Tl4Sb3PS4 (Cm)

This crystal was built from InAsS (P21/m) by replacing 25% of the As by P in an ordered pattern, then replacing As by Sb, then replacing In by Tl.

Method
PBEsol: plane-wave DFT (VASP), gave the structure
PET-OMat-S: machine-learned potential, relaxed for itself
r2SCAN: meta-GGA DFT (VASP), at the PBEsol geometry

Computing times, on virtual CPUs of a shared AMD EPYC server
Method | k-points | One run
PBEsol (VASP) | 6×6×4 | 2.5 min on 4 CPUs
r2SCAN (VASP) | 6×6×4 | 5.6 min on 4 CPUs
PET-OMat-S | n/a | under 1 s on 1 CPU
One run is the wall time to compute the 12-atom cell from scratch, at fixed geometry with those k-points, plus any analysis of its bands, orbitals and charges, which differs between methods.

An atom moved by 1.9 Å as the cell relaxed, so its bonds may not be those that it was built with. The cell's proportions changed by 35% as it relaxed. The formation energy's elemental references include orthorhombic P and the S8 molecule. The density of states is a broadened average over interpolated bands, and can be 20% or more from the value at the Fermi level itself.

Structure
data_Tl4Sb3PS4
_symmetry_space_group_name_H-M 'Cm'
_symmetry_Int_Tables_number 8
_cell_length_a 8.956
_cell_length_b 8.236
_cell_length_c 8.886
_cell_angle_alpha 90
_cell_angle_beta 96.86
_cell_angle_gamma 90
loop_
_atom_site_label
_atom_site_fract_x
_atom_site_fract_y
_atom_site_fract_z
S1 0.1089 0 0.7651
S2 0.5409 0 0.9134
S3 0.3073 0.249 0.2024
P1 0.5782 0 0.4794
Sb1 0.0997 0 0.4924
Sb2 0.3827 0.2302 0.4754
Tl1 0.5942 0 0.1899
Tl2 0.0627 0 0.1076
Tl3 0.3177 0.2741 0.8484

Stability
At 0 K, PET-OMat-S finds no imaginary vibration in a supercell of 48 atoms.

Properties
Formation energy (eV/atom): PBEsol gives −0.126, PET-OMat-S gives −0.160
Volume per atom (Å³): PBEsol gives 27.11, PET-OMat-S gives 30.24
Bulk modulus (GPa): PET-OMat-S gives 17
Density of states within 0.4 eV of E_F (states/eV per atom): PBEsol gives 0.20, r2SCAN gives 0.16

It has no band gap in PBEsol.